LaPtSb (F-43m)

LaPtSb was modelled from HoPtSb (F-43m) by replacing Ho by La.

Method
The geometry is from PBEsol (VASP, 500 eV cutoff) under symmetry constraints. Values from the machine-learned potential PET-OMat-S and r2SCAN (VASP) follow a separate relaxation.

Computing times, on virtual CPUs of a shared server
Method | k-points | One run
PBEsol (VASP) | 10×10×10 | 48 s on 1 CPU
r2SCAN (VASP) | 10×10×10 | 79 s on 2 CPUs
PET-OMat-S | n/a | under 1 s on 1 CPU
One run is the wall time to compute the 3-atom cell from scratch, at fixed geometry with those k-points, plus any analysis of its bands, orbitals and charges, which differs between methods.

Spin-orbit coupling is left out of the properties listed below, though the crystal holds Pt.

Structure
The crystal is cubic (F-43m). Its primitive cell in POSCAR format:
LaPtSb
1.0
0 3.3815 3.3815
3.3815 0 3.3815
3.3815 3.3815 0
Sb La Pt
1 1 1
Direct
0 0 0
0.5 0.5 0.5
0.25 0.25 0.25

Properties
Property | PBEsol | PET-OMat-S | r2SCAN
Band gap (eV) | 0.28 | n/a | n/a
Formation energy (eV/atom) | −1.152 | −1.161 | −1.314
Volume per atom (Å³) | 25.78 | 26.92 | 26.62
Bulk modulus (GPa) | 97 | 86 | n/a
Shear modulus (GPa) | 33 | 31 | n/a
Debye temperature from elasticity (K) | 208 | 202 | n/a
Highest TO phonon at Γ (cm⁻¹) | 155 | 147 | n/a

The PBEsol gap is so narrow that the bands may be crossed or inverted.

Experiment
A sample of this composition has been made, with a cell that fits P63mc (Du et al., 2019).

Stability
At 0 K, PBEsol finds no imaginary vibration at the zone centre.